Relaxed structures: GdNbO4

Films of GdNbO4 with (101) faces were cut to different thicknesses. Each has the bulk's composition, and bare surfaces. Indices refer to the conventional cell of the ordered crystal (I41/a). The in-plane lattice was held at the bulk's, and all atoms relaxed.

GdNbO4 (I41/a), spin-polarized, relaxed in r2SCAN:
{"group": "I4_1/a", "origin": 2, "cell": {"a": 5.25, "c": 11.135}, "sites": [["Gd", "4b", 0, 0.25, 0.625], ["Nb", "4a", 0, 0.25, 0.125], ["O", "16f", 0.1734, 0.4981, 0.2138]]}

The (101) surface of GdNbO4 (I41/a), 4.7 Å film, spin-polarized, relaxed in PBEsol:
12
Lattice="6.6344 0 0 -2.0533 4.7988 0 0 0 16.6918" pbc="T T F"
O 0.936 2.263 6.523
Gd 3.152 1.684 6.864
O 4.655 3.329 7.065
O 5.183 0.819 7.466
Nb -0.311 2.688 7.791
O 0.484 4.556 7.89
O 2.833 2.54 8.801
Nb 3.628 4.409 8.901
O 0.188 1.479 9.226
O -1.337 3.768 9.626
Gd 2.218 0.614 9.828
O 4.435 0.035 10.168

The (101) surface of GdNbO4 (I41/a), 9.4 Å film, spin-polarized, relaxed in PBEsol:
24
Lattice="6.6344 0 0 -2.0533 4.7988 0 0 0 21.4095" pbc="T T F"
O 0.943 2.396 6.434
Gd 3.13 1.736 6.887
O 4.672 3.373 7.057
O 5.197 0.831 7.303
Nb -0.242 2.92 7.717
O 0.405 4.706 7.986
O 2.62 2.803 8.674
Nb 3.46 4.517 8.786
O 0.044 1.798 9.274
O -1.575 3.988 9.691
O 4.379 0.54 10.007
Gd 2.057 0.897 10.155
Gd 5.367 2.28 11.254
O 3.045 2.636 11.402
O 0.311 3.988 11.718
O 0.745 1.378 12.135
Nb 1.911 3.458 12.624
O 4.804 0.373 12.736
O 4.965 3.269 13.423
Nb 1.032 0.257 13.692
O 2.227 2.346 14.107
O 0.699 4.602 14.353
Gd 4.293 1.441 14.523
O -0.153 0.781 14.975

The (101) surface of GdNbO4 (I41/a), 9.4 Å film, spin-polarized, relaxed in r2SCAN:
24
Lattice="6.6916 0.008 0 -2.0652 4.8266 0 0 0 21.4095" pbc="T T F"
O 1.047 2.346 6.392
Gd 3.243 1.677 6.843
O 4.857 3.227 7.012
O 5.243 0.598 7.255
Nb -0.118 2.917 7.68
O 0.458 4.702 7.986
O 2.677 2.751 8.646
Nb 3.461 4.48 8.819
O 0.049 1.813 9.248
O -1.601 4.024 9.704
O 4.419 0.537 10.017
Gd 2.065 0.893 10.157
Gd 5.427 2.312 11.253
O 3.072 2.669 11.393
O 0.335 4 11.706
O 0.751 1.385 12.162
Nb 1.966 3.552 12.591
O 4.815 0.455 12.764
O 4.969 3.331 13.423
Nb 0.918 0.28 13.729
O 2.249 2.608 14.155
O 0.569 4.805 14.398
Gd 4.249 1.528 14.566
O -0.247 0.851 15.017

The (101) surface of GdNbO4 (I41/a), 14.2 Å film, spin-polarized, relaxed in PBEsol:
36
Lattice="6.6344 0 0 -2.0533 4.7988 0 0 0 26.1272" pbc="T T F"
O 0.864 2.497 6.424
Gd 3.055 1.847 6.858
O 4.602 3.478 7.03
O 5.11 0.93 7.311
Nb -0.319 3.03 7.707
O 2.395 0.017 7.962
O 2.553 2.906 8.65
Nb 3.394 4.62 8.788
O -0.033 1.895 9.254
O -1.625 4.079 9.661
O 4.323 0.614 10.049
Gd 1.987 1.016 10.117
Gd 5.293 2.379 11.274
O 2.963 2.79 11.336
O 0.261 4.123 11.748
O 0.685 1.446 12.024
Nb 1.932 3.71 12.564
O 4.722 0.595 12.822
O 4.755 3.46 13.305
Nb 0.91 0.345 13.563
O 2.157 2.609 14.103
O 0.529 4.73 14.379
O -0.12 1.264 14.791
Gd 4.184 1.676 14.854
Gd 0.855 3.039 16.011
O 5.154 3.441 16.079
O 2.414 4.774 16.467
O 2.876 2.16 16.873
Nb 4.03 4.233 17.34
O 0.289 1.149 17.477
O 0.448 4.037 18.165
Nb 3.162 1.025 18.42
O 4.367 3.125 18.816
O 4.875 0.577 19.097
Gd -0.212 2.208 19.269
O 1.979 1.558 19.703

The (101) surface of GdNbO4 (I41/a), 14.2 Å film, spin-polarized, relaxed in r2SCAN:
36
Lattice="6.6916 0.008 0 -2.0652 4.8266 0 0 0 26.1272" pbc="T T F"
O 1.022 2.399 6.365
Gd 3.215 1.737 6.799
O 4.844 3.268 6.946
O 5.202 0.636 7.255
Nb -0.148 2.978 7.647
O 0.435 4.763 7.952
O 2.657 2.803 8.608
Nb 3.423 4.538 8.822
O 0.005 1.868 9.213
O -1.618 4.072 9.658
O 4.39 0.578 10.051
Gd 2.025 0.97 10.101
Gd 5.373 2.377 11.261
O 3.014 2.787 11.313
O 0.324 4.087 11.725
O 0.71 1.389 12.022
Nb 2 3.739 12.534
O 4.768 0.607 12.833
O 4.795 3.485 13.294
Nb 0.872 0.345 13.593
O 2.162 2.695 14.105
O 0.483 4.824 14.402
O -0.142 1.297 14.815
Gd 4.191 1.715 14.867
Gd 0.847 3.114 16.027
O 5.174 3.514 16.076
O 4.49 0.012 16.469
O 2.867 2.216 16.915
Nb 4.076 4.381 17.305
O 0.215 1.281 17.52
O 0.371 4.148 18.175
Nb 3.02 1.106 18.48
O 4.362 3.456 18.872
O 4.72 0.824 19.182
Gd -0.342 2.347 19.328
O 1.85 1.685 19.762
